Relaxed structures from a DFT study of Cl on S's site in WS2 (P63/mmc)

They can include metastable forms and reference structures, such as a clean host or a free molecule. Learned potentials proposed many of the starting structures, and made any amorphous part.

A periodic cell (ClS35W18, net moment 1 μB), relaxed in DD-RSH-CAM:
54
Lattice="9.5115 0 0 4.7557 8.2372 0 0 0 12.4942" pbc="T T T"
S 1.59 0.912 1.565
S 4.761 0.911 1.567
S 7.931 0.911 1.565
S 3.176 3.659 1.567
S 6.345 3.658 1.567
S 9.517 3.658 1.566
S 4.76 6.402 1.568
S 7.932 6.403 1.567
S 11.101 6.404 1.566
W 3.17 1.822 3.116
W 6.34 1.822 3.115
W 9.511 1.822 3.115
W 4.756 4.567 3.118
W 7.926 4.568 3.116
W 11.098 4.569 3.115
W 6.34 7.313 3.116
W 9.511 7.313 3.117
W 12.682 7.313 3.115
S 1.591 0.911 4.664
S 4.76 0.912 4.666
S 7.929 0.91 4.662
S 3.175 3.656 4.667
S 6.346 3.656 4.667
S 9.518 3.66 4.662
S 4.761 6.403 4.667
S 7.931 6.403 4.666
S 11.102 6.403 4.666
Cl 9.361 1.92 7.623
S 6.31 1.824 7.82
S 4.757 4.568 7.833
S 7.907 4.592 7.812
S 11.113 4.574 7.813
S 6.344 7.338 7.849
S 9.501 7.318 7.83
S 12.685 7.307 7.815
S 3.144 1.81 7.856
W 7.918 0.916 9.343
W 9.511 3.677 9.342
W 4.765 0.914 9.385
W 3.173 3.659 9.379
W 6.356 3.652 9.373
W 4.763 6.41 9.377
W 7.931 6.394 9.389
W 11.103 6.405 9.36
W 1.659 0.866 9.483
S 6.366 1.812 10.924
S 9.515 1.824 10.875
S 4.763 4.569 10.924
S 7.95 4.553 10.923
S 11.083 4.569 10.911
S 9.523 7.305 10.927
S 12.677 7.332 10.909
S 3.213 1.84 10.97
S 6.354 7.265 10.971
